Tetragonal FePt6In from first principles

FePt6In was built from CoPt6In (P4/mmm) by replacing Co by Fe.

Method
The geometry is from PBEsol (VASP, 500 eV cutoff) under symmetry constraints. Values from the machine-learned potential PET-OMat-S and r2SCAN (VASP) follow a separate relaxation.

Computing times, on virtual CPUs of a shared AMD EPYC server
Method | k-points | One run
PBEsol (VASP) | 9×9×5 | not given
r2SCAN (VASP) | 9×9×5 | not given
PET-OMat-S | n/a | under 1 s on 1 CPU
PBEsol+DMFT (w2dynamics) | 10×10×6 | 13 min on 8 CPUs
One run is the wall time to compute the 8-atom cell from scratch, at fixed geometry with those k-points, plus any analysis of its bands, orbitals and charges, which differs between methods. DMFT's k-points and times are for primitive cells, which can have fewer atoms, and one run covers its bands and all the iterations of its loop.

The anisotropy is the energy with the spins across an axis, as a mean over such directions, less that with them along it. Here that axis is the crystal's main axis of symmetry. It is the spin-orbit part alone, with no dipolar or shape energy, for a perfectly ordered crystal at 0 K, from the magnetic force theorem on a finer k-mesh than the one listed (in the first method, 17×17×8). In tests on 17 metals, PBEsol gave the measured sign for 16, but came within a factor of two for only 10. The spins were started parallel, and another order may lie lower.

Structure
Tetragonal, P4/mmm (No. 123), with a = 3.924 Å, c = 7.866 Å
Fe 1a (0, 0, 0)
In 1b (0, 0, 1/2)
Pt 1c (1/2, 1/2, 0), 1d (1/2, 1/2, 1/2), 4i (0, 1/2, 0.237)

Properties
Property | PBEsol | PET-OMat-S | r2SCAN
Formation energy (eV/atom) | −0.275 | −0.287 | −0.362
Spin moment per atom (μB) | 0.57 | n/a | 0.64
Volume per atom (Å³) | 15.14 | 15.74 | 15.48
Magnetocrystalline anisotropy (positive for an easy axis), in meV/atom | −0.125 | n/a | n/a

It has no band gap in PBEsol, and the states at the Fermi level are mainly Pt d. With levels on about a quarter more k-points along each axis than its usual fine mesh, PBEsol gives a magnetocrystalline anisotropy (positive for an easy axis) of −0.141 meV/atom. Dynamical mean-field theory (PBEsol+DMFT in w2dynamics; U = 6.6 eV and J = 0.82 eV on Fe d) describes the paramagnet at 600 K. Such results depend on U and J. The paramagnet is a bad metal, in which d electrons of Fe scatter too strongly to form quasiparticles, so it has no mass enhancement. It has unscreened d moments of up to 2.9 μB.

Stability
At 0 K, PET-OMat-S finds no imaginary vibration in a supercell of 32 atoms.